Relaxed structures: In2AlSbAs2

Films of In2AlSbAs2 with (11-20) faces were cut to different thicknesses. Each has the bulk's composition, and bare surfaces. Indices refer to the conventional cell of the ordered crystal (P3m1). The in-plane lattice was held at the bulk's, and all atoms relaxed.

The (11-20) surface of In2AlSbAs2 (P3m1), 4.4 Å film, relaxed in PBE (GPAW):
12
Lattice="10.7258 0 0 0 7.5551 0 0 0 15.185" pbc="T T F"
Sb 10.573 4.002 5.958
As 6.862 1.347 6.263
As 3.603 6.559 6.484
In 8.035 3.544 7.195
Al 4.66 1.082 7.326
In 1.126 6.133 7.346
In 1.126 2.355 7.839
Al 4.66 4.859 7.859
In 8.035 7.321 7.99
As 3.603 2.782 8.701
As 6.862 5.125 8.922
Sb 10.573 0.224 9.227

The (11-20) surface of In2AlSbAs2 (P3m1), 6.6 Å film, relaxed in PBE (GPAW):
18
Lattice="10.7258 0 0 0 7.5551 0 0 0 17.37" pbc="T T F"
Sb 0.047 3.675 6.023
As 6.904 1.215 6.26
As 3.808 6.359 6.481
In 8.029 3.554 6.843
In 1.185 6.13 6.822
Al 4.611 1.071 7.103
In 7.633 0.208 8.685
Sb 10.522 0.208 8.685
In 0.883 2.841 8.685
As 3.62 2.752 8.685
As 6.907 5.157 8.685
Al 4.39 5.268 8.685
Al 4.611 1.071 10.267
In 8.029 3.554 10.527
In 1.185 6.13 10.548
As 3.808 6.359 10.889
As 6.904 1.215 11.11
Sb 0.047 3.675 11.347

The (11-20) surface of In2AlSbAs2 (P3m1), 8.7 Å film, relaxed in PBE (GPAW):
24
Lattice="10.7258 0 0 0 7.5551 0 0 0 19.555" pbc="T T F"
Sb 10.715 3.718 5.878
As 6.915 1.214 6.262
As 3.819 6.355 6.546
In 1.212 6.04 6.92
In 8.052 3.517 6.963
Al 4.677 1.031 7.248
In 0.965 2.702 8.386
In 7.775 0.093 8.543
Al 4.404 5.181 8.665
Sb 10.623 0.119 8.774
As 3.654 2.691 8.777
As 6.905 5.115 8.759
As 6.905 1.337 10.796
Sb 10.623 3.897 10.781
As 3.654 6.468 10.778
Al 4.404 1.404 10.89
In 7.775 3.871 11.012
In 0.965 6.479 11.169
Al 4.677 4.808 12.307
In 1.212 2.263 12.635
In 8.052 7.295 12.592
As 3.819 2.577 13.009
As 6.915 4.991 13.293
Sb 10.715 7.496 13.677
